Relaxed structures: Ti2Zn

In Ti2Zn, one Zn atom in 9 was replaced by Cu or Cd. All runs used one cell of 27 atoms, in which the atoms and the lattice relaxed.

Ti2Zn (I4/mmm), relaxed in PBEsol (Quantum ESPRESSO):
{"group": "I4/mmm", "cell": {"a": 2.963, "c": 10.703}, "sites": [["Ti", "4e", 0, 0, 0.3362], ["Zn", "2a", 0, 0, 0]]}

Cu substituting for Zn in Ti2Zn (I4/mmm), 1 in 9, relaxed in PBEsol (Quantum ESPRESSO):
{"group": "I4/mmm", "cell": {"a": 8.843, "c": 10.748}, "sites": [["Cu", "2a", 0, 0, 0], ["Ti", "4e", 0, 0, 0.3421], ["Ti", "16m", 0.1644, 0.1644, 0.166], ["Ti", "16n", 0, 0.3344, 0.3376], ["Zn", "8h", 0.1709, 0.1709, 0.5], ["Zn", "8i", 0, 0.329, 0]]}

Cd substituting for Zn in Ti2Zn (I4/mmm), 1 in 9, relaxed in PBEsol (Quantum ESPRESSO):
{"group": "I4/mmm", "cell": {"a": 8.909, "c": 10.815}, "sites": [["Cd", "2a", 0, 0, 0], ["Ti", "4e", 0, 0, 0.3376], ["Ti", "16m", 0.1697, 0.1697, 0.1675], ["Ti", "16n", 0, 0.3341, 0.3371], ["Zn", "8h", 0.1672, 0.1672, 0.5], ["Zn", "8i", 0, 0.3327, 0]]}
